Relaxed structures: Pd2TeSe3

Biaxial strain was applied to Pd2TeSe3 in the (010) plane. Positive strain is tensile. The atoms and the rest of the lattice relaxed, so that the only stress is the imposed one.

Pd2TeSe3 (P21), relaxed in PBEsol (Quantum ESPRESSO):
{"group": "P2_1", "cell": {"a": 6.266, "b": 6.255, "c": 6.281, "beta": 91.08}, "sites": [["Pd", "2a", 0.0008, 0.5039, 0.764], ["Pd", "2a", 0.4891, 0.9942, 0.7558], ["Se", "2a", 0.1196, 0.8806, 0.8724], ["Se", "2a", 0.3848, 0.1179, 0.3642], ["Se", "2a", 0.3857, 0.3807, 0.8657], ["Te", "2a", 0.1296, 0.6227, 0.3768]]}

Pd2TeSe3 (P21), -0.75% biaxial strain in the (010) plane, relaxed in PBEsol (Quantum ESPRESSO):
{"group": "P2_1", "cell": {"a": 6.22, "b": 6.313, "c": 6.232, "beta": 91.07}, "sites": [["Pd", "2a", 0.001, 0.5039, 0.7642], ["Pd", "2a", 0.4889, 0.994, 0.7554], ["Se", "2a", 0.1199, 0.8795, 0.8721], ["Se", "2a", 0.3834, 0.1187, 0.3653], ["Se", "2a", 0.385, 0.3798, 0.8664], ["Te", "2a", 0.1296, 0.6242, 0.3767]]}

Pd2TeSe3 (P21), -1.5% biaxial strain in the (010) plane, relaxed in PBEsol (Quantum ESPRESSO):
{"group": "P2_1", "cell": {"a": 6.173, "b": 6.379, "c": 6.185, "beta": 91.07}, "sites": [["Pd", "2a", 0.0011, 0.5038, 0.7644], ["Pd", "2a", 0.4888, 0.9941, 0.7547], ["Se", "2a", 0.12, 0.8785, 0.8715], ["Se", "2a", 0.3828, 0.1186, 0.3654], ["Se", "2a", 0.3846, 0.3796, 0.867], ["Te", "2a", 0.129, 0.6255, 0.3762]]}

Pd2TeSe3 (P21), -2.25% biaxial strain in the (010) plane, relaxed in PBEsol (Quantum ESPRESSO):
{"group": "P2_1", "cell": {"a": 6.126, "b": 6.445, "c": 6.138, "beta": 91.07}, "sites": [["Pd", "2a", 0.0011, 0.5034, 0.7644], ["Pd", "2a", 0.4888, 0.9942, 0.7541], ["Se", "2a", 0.1197, 0.8775, 0.8706], ["Se", "2a", 0.3823, 0.1189, 0.3654], ["Se", "2a", 0.3844, 0.3794, 0.8674], ["Te", "2a", 0.1283, 0.6266, 0.3757]]}

Pd2TeSe3 (P21), -2.25% biaxial strain in the (010) plane, other dimensions held, relaxed in PBEsol (Quantum ESPRESSO):
{"group": "P2_1", "cell": {"a": 6.126, "b": 6.255, "c": 6.138, "beta": 91.07}, "sites": [["Pd", "2a", 0.0007, 0.5042, 0.7652], ["Pd", "2a", 0.4878, 0.9938, 0.7559], ["Se", "2a", 0.1212, 0.8768, 0.8736], ["Se", "2a", 0.3789, 0.1246, 0.3701], ["Se", "2a", 0.3812, 0.3741, 0.87], ["Te", "2a", 0.132, 0.6265, 0.379]]}
